Relaxed structures: In4TeSe2S

In In4TeSe2S, one In atom in 16 (site 1 of 4) was replaced by Al, Zn or Pb. All runs used one cell of 32 atoms, in which the atoms and the lattice relaxed.

In4TeSe2S (P3m1), relaxed in PBE+D3(BJ) (GPAW):
{"group": "P3m1", "cell": {"a": 4.06, "c": 16.688}, "sites": [["In", "1a", 0, 0, 0.1571], ["In", "1a", 0, 0, 0.3244], ["In", "1b", "1/3", "2/3", 0.6771], ["In", "1b", "1/3", "2/3", 0.8432], ["S", "1b", "1/3", "2/3", 0.0933], ["Se", "1a", 0, 0, 0.9189], ["Se", "1b", "1/3", "2/3", 0.4006], ["Te", "1a", 0, 0, 0.5855]]}

Al substituting for In (site 1 of 4) in In4TeSe2S (P3m1), 1 in 16, relaxed in PBE+D3(BJ) (GPAW):
{"group": "P3m1", "cell": {"a": 8.081, "c": 16.681}, "sites": [["Al", "1a", 0, 0, 0.3337], ["In", "1a", 0, 0, 0.1717], ["In", "1c", "2/3", "1/3", 0.6764], ["In", "1c", "2/3", "1/3", 0.8428], ["In", "3d", 0.0004, 0.5002, 0.1549], ["In", "3d", 0.1664, 0.3328, 0.8432], ["In", "3d", 0.1668, 0.3336, 0.6771], ["In", "3d", 0.503, 0.006, 0.322], ["S", "1c", "2/3", "1/3", 0.0911], ["S", "3d", 0.163, 0.3261, 0.0958], ["Se", "1a", 0, 0, 0.9197], ["Se", "1c", "2/3", "1/3", 0.4029], ["Se", "3d", 0.0001, 0.5, 0.9192], ["Se", "3d", 0.16, 0.32, 0.3957], ["Te", "1a", 0, 0, 0.585], ["Te", "3d", 0.0007, 0.5003, 0.5844]]}

Zn substituting for In (site 1 of 4) in In4TeSe2S (P3m1), 1 in 16, relaxed in PBE+D3(BJ) (GPAW):
{"group": "P3m1", "cell": {"a": 8.1, "c": 16.46}, "sites": [["In", "1a", 0, 0, 0.1734], ["In", "1c", "2/3", "1/3", 0.6743], ["In", "1c", "2/3", "1/3", 0.8431], ["In", "3d", 0.0024, 0.5012, 0.3259], ["In", "3d", 0.0025, 0.5012, 0.1564], ["In", "3d", 0.1663, 0.3325, 0.8434], ["In", "3d", 0.1664, 0.3329, 0.6748], ["S", "1c", "2/3", "1/3", 0.0931], ["S", "3d", 0.164, 0.3279, 0.0949], ["Se", "1a", 0, 0, 0.9204], ["Se", "1c", "2/3", "1/3", 0.401], ["Se", "3d", 0.0002, 0.5001, 0.9196], ["Se", "3d", 0.1613, 0.3226, 0.3975], ["Te", "1a", 0, 0, 0.5808], ["Te", "3d", 0.0007, 0.5004, 0.581], ["Zn", "1a", 0, 0, 0.3334]]}

Pb substituting for In (site 1 of 4) in In4TeSe2S (P3m1), 1 in 16, spin-polarized, relaxed in PBE+D3(BJ) (GPAW):
{"group": "P3m1", "cell": {"a": 8.18, "c": 16.661}, "sites": [["In", "1a", 0, 0, 0.1365], ["In", "1c", "2/3", "1/3", 0.6778], ["In", "1c", "2/3", "1/3", 0.8439], ["In", "3d", 0.0001, 0.5, 0.1575], ["In", "3d", 0.0013, 0.5007, 0.3256], ["In", "3d", 0.1666, 0.3333, 0.6777], ["In", "3d", 0.1671, 0.3343, 0.8446], ["Pb", "1a", 0, 0, 0.3226], ["S", "1c", "2/3", "1/3", 0.0949], ["S", "3d", 0.174, 0.3481, 0.0898], ["Se", "1a", 0, 0, 0.9195], ["Se", "1c", "2/3", "1/3", 0.4001], ["Se", "3d", 0.1728, 0.3457, 0.4046], ["Se", "3d", 0.5004, 0.0008, 0.9192], ["Te", "1a", 0, 0, 0.5868], ["Te", "3d", 0.5001, 0.0003, 0.5869]]}
